Zn4Fe4CO (Pmmm)

This crystal was modelled from Mn4Fe4CO (Pmmm; itself made from Mn4N by substitution) by replacing Mn by Zn.

Method
The geometry is from PBEsol (VASP, 520 eV cutoff) under symmetry constraints.

Computing times, on virtual CPUs of a shared server
Method | k-points | One run
PBEsol (VASP) | 9×9×5 | 3.3 min on 16 CPUs
One run is the wall time to compute the 10-atom cell from scratch, at fixed geometry with those k-points, plus any analysis of its bands, orbitals and charges, which differs between methods.

A machine-learned potential finds that this structure, once disturbed, distorts and gains at least 689 meV per atom. The density of states is a broadened average over interpolated bands, and can be 20% or more from the value at the Fermi level itself. The formation energy's elemental references include diamond-cubic C. The spins were started parallel, and another order may lie lower.

Properties
Formation energy (eV/atom): PBEsol gives 0.349
Spin moment per atom (μB): PBEsol gives 0.97
Volume per atom (Å³): PBEsol gives 12.11
Density of states at E_F (states/eV per atom): PBEsol gives 0.79

It has no band gap in PBEsol, and the states at the Fermi level are mainly Fe d. The machine-learned potential SevenNet-l3i5 has no result, as it relaxes the crystal to another structure.

Stability
In PBEsol it is unstable against its elements.

Structure
Orthorhombic, Pmmm (No. 47), with a = 3.825 Å, b = 3.873 Å, c = 8.172 Å
C 1f (1/2, 1/2, 0)
O 1h (1/2, 1/2, 1/2)
Zn 1e (0, 1/2, 0), 2t (1/2, 1/2, 0.246), 1d (1/2, 0, 1/2)
Fe 2q (0, 0, 0.255), 1b (1/2, 0, 0), 1g (0, 1/2, 1/2)